Crystal record: EuGaPb (P63/mmc)

This crystal was derived from EuGaGe (P63/mmc) by replacing Ge by Pb.

We optimised the atoms and lattice with plane-wave PBEsol in VASP, keeping the symmetry. We then ran r2SCAN (VASP) on the result. For comparison we relaxed it with the machine-learned potential SevenNet-0.

Computing times, on virtual CPUs of a shared Intel Xeon server
Method | k-points | One run
PBEsol (VASP) | 9×9×2 | 27 min on 16 CPUs
r2SCAN (VASP) | 9×9×2 | 78 min on 12 CPUs
SevenNet-0 | n/a | under 1 s on 1 CPU
One run is the wall time to compute the 12-atom cell from scratch, at fixed geometry with those k-points, plus any analysis of its bands, orbitals and charges, which differs between methods.

PBEsol: Without U the 4f levels lie too near the Fermi level. r2SCAN: Without U the 4f levels lie too near the Fermi level. The density of states is a broadened average over interpolated bands, and can be 20% or more from the value at the Fermi level itself. The spins were started parallel, and another order may lie lower.

Property | Method and value
Formation energy (eV/atom) | SevenNet-0 gives −0.449
Spin moment per atom (μB) | PBEsol gives 2.32, r2SCAN gives 2.33
Volume per atom (Å³) | PBEsol gives 26.41, SevenNet-0 gives 28.95
Bulk modulus (GPa) | SevenNet-0 gives 39
Density of states within 0.4 eV of E_F (states/eV per atom) | PBEsol gives 1.91, r2SCAN gives 1.34

It has no band gap in PBEsol, and the states at the Fermi level are mainly Eu f.

At 0 K, SevenNet-0 finds no imaginary vibration in a supercell of 48 atoms.

Hexagonal, P63/mmc (No. 194), with a = 4.621 Å, c = 17.139 Å
Ga 4f (1/3, 2/3, 0.1659)
Pb 4f (2/3, 1/3, 0.1109)
Eu 2a (0, 0, 0), 2b (0, 0, 1/4)